Relaxed structures: TaVO5

In TaVO5, one V atom in 4 was replaced by In, Ir or Bi. All runs used one cell of 28 atoms, in which the atoms and the lattice relaxed.

In substituting for V in TaVO5 (Pnma), 1 in 4, spin-polarized, relaxed in r2SCAN:
28
Lattice="0 5.5855 0 -0.1067 0 7.0741 12.0426 0 -0.182" pbc="T T T"
O 11.949 2.813 -0.088
O 11.949 5.565 -0.088
V 7.984 4.189 0.143
O 2.264 1.396 0.506
O 5.421 1.396 1.041
O 7.746 2.823 1.096
O 7.746 5.555 1.096
Ta 0.555 1.396 1.162
O 10.939 1.396 2.136
Ta 6.785 1.396 2.261
O 1.248 2.812 2.61
O 1.248 5.567 2.61
O 3.539 4.189 3.272
O 6.053 0.015 3.394
O 8.489 1.396 3.379
O 6.053 2.778 3.394
V 1.731 4.189 3.419
V 10.164 1.396 3.641
O 10.628 2.802 4.495
Ta 5.401 4.189 4.485
O 10.628 5.577 4.495
O 1.004 4.189 4.984
O 4.165 2.974 5.435
O 4.165 5.405 5.435
Ta 11.286 4.189 5.782
O 6.734 4.189 5.86
O 9.455 4.189 6.578
In 3.921 1.396 6.7

In substituting for V in TaVO5 (Pnma), 1 in 4, spin-polarized, relaxed in PBEsol:
28
Lattice="0 5.5958 0 -0.0811 0 7.1106 12.1018 0 -0.1385" pbc="T T T"
O 11.983 2.814 -0.048
O 11.983 5.58 -0.048
V 7.96 4.197 0.093
O 2.236 1.399 0.385
O 7.685 2.819 1.05
O 7.685 5.575 1.05
Ta 0.595 1.399 1.181
O 5.344 1.399 1.267
O 11.058 1.399 2.222
Ta 6.844 1.399 2.335
O 1.286 2.824 2.544
O 1.286 5.57 2.544
O 8.586 1.399 3.35
O 6.174 2.808 3.446
V 1.767 4.197 3.399
O 6.174 5.585 3.446
O 3.521 4.197 3.473
V 10.245 1.399 3.703
Ta 5.283 4.197 4.476
O 10.667 2.799 4.583
O 10.667 5.594 4.583
O 0.949 4.197 4.933
O 4.424 2.905 5.598
O 4.424 5.489 5.598
O 6.791 4.197 5.861
Ta 11.338 4.197 5.865
O 9.503 4.197 6.628
In 4.015 1.399 6.846

Ir substituting for V in TaVO5 (Pnma), 1 in 4, relaxed in r2SCAN:
28
Lattice="0 5.6151 0 0.1828 0 6.8971 11.8454 0 0.3148" pbc="T T T"
V 7.665 4.211 0.395
Ta 0.826 1.404 0.945
O 7.225 0.011 1.255
O 7.225 2.796 1.255
O 4.835 1.404 1.777
O 1.685 2.825 2.188
O 1.685 5.597 2.188
Ta 6.768 1.404 2.65
O 11.188 1.404 2.6
V 1.977 4.211 3.109
O 8.512 1.404 3.391
O 3.634 4.211 3.651
O 6.057 0.028 3.754
O 6.057 2.779 3.754
V 10.172 1.404 3.958
O 0.955 4.211 4.492
Ta 5.258 4.211 4.719
O 10.447 0.014 4.862
O 10.447 2.794 4.862
O 7.012 4.211 5.843
O 4.516 2.981 6.098
Ta 11.296 4.211 6.105
O 4.516 5.441 6.098
O 2.595 1.404 6.809
Ir 4.469 1.404 6.99
O 9.553 4.211 7.019
O 12.016 2.81 7.156
O 12.016 5.613 7.156

Ir substituting for V in TaVO5 (Pnma), 1 in 4, relaxed in PBEsol:
28
Lattice="0 5.609 0 0.1631 0 6.9161 11.913 0 0.2802" pbc="T T T"
V 7.728 4.207 0.39
Ta 0.802 1.402 0.968
O 7.366 0.004 1.293
O 7.366 2.801 1.293
O 4.988 1.402 1.658
O 1.646 2.818 2.218
O 1.646 5.596 2.218
O 11.198 1.402 2.54
Ta 6.831 1.402 2.648
V 1.965 4.207 3.132
O 8.546 1.402 3.451
O 3.634 4.207 3.632
O 6.078 0.025 3.737
O 6.078 2.78 3.737
V 10.231 1.402 3.933
O 0.973 4.207 4.535
Ta 5.266 4.207 4.703
O 10.545 0.012 4.821
O 10.545 2.793 4.821
O 6.937 4.207 5.916
O 4.46 2.968 6.05
O 4.46 5.445 6.05
Ta 11.353 4.207 6.08
O 2.558 1.402 6.856
O 9.574 4.207 6.918
Ir 4.429 1.402 6.962
O 12.051 2.809 7.151
O 12.051 5.605 7.151

Bi substituting for V in TaVO5 (Pnma), 1 in 4, relaxed in r2SCAN:
28
Lattice="0.0357 5.5189 -0.027 0.0811 -0.0341 6.9718 11.9088 0.0755 0.1366" pbc="T T T"
O 0.025 2.791 0.098
V 7.757 4.243 0.252
O 7.38 0.251 0.938
Ta 0.706 1.301 1.081
O 7.204 2.977 1.283
O 4.878 1.361 1.697
O 1.702 2.627 2.32
O 1.521 5.367 2.294
Ta 6.709 1.431 2.491
O 11.106 1.418 2.485
V 1.945 4.033 3.24
O 8.471 1.433 3.324
O 6.29 5.282 3.296
O 3.623 4.146 3.666
O 5.953 2.553 3.83
V 10.106 1.318 3.866
Ta 5.379 4.23 4.57
O 10.413 5.38 4.65
O 0.947 3.995 4.652
O 10.475 2.612 4.876
O 4.963 0.426 5.471
O 7.037 4.088 5.744
Ta 11.271 4.101 6.015
O 4.409 3.506 6.237
O 2.353 1.122 6.929
Bi 4.264 1.636 6.852
O 9.537 4.088 6.951
O 11.842 0.062 7.074

Bi substituting for V in TaVO5 (Pnma), 1 in 4, relaxed in PBEsol:
28
Lattice="0.0363 5.5241 -0.0221 0.0675 -0.0278 6.9947 11.9365 0.0769 0.1134" pbc="T T T"
O 11.852 5.577 0.095
O 11.928 2.826 0.19
V 7.783 4.241 0.241
O 7.417 0.231 0.959
Ta 0.703 1.297 1.1
O 7.261 2.961 1.27
O 4.916 1.372 1.677
O 1.65 2.654 2.329
O 1.527 5.4 2.341
Ta 6.736 1.428 2.48
O 11.117 1.409 2.462
O 8.489 1.419 3.327
V 1.932 4.044 3.264
O 6.281 5.305 3.313
O 3.617 4.12 3.672
O 5.98 2.57 3.817
V 10.132 1.34 3.855
Ta 5.373 4.224 4.573
O 0.946 4.007 4.685
O 10.466 5.436 4.682
O 10.491 2.67 4.822
O 4.92 0.431 5.436
O 7.008 4.113 5.774
Ta 11.293 4.11 6.013
O 4.401 3.522 6.238
Bi 4.264 1.641 6.852
O 9.54 4.102 6.915
O 2.343 1.142 6.984
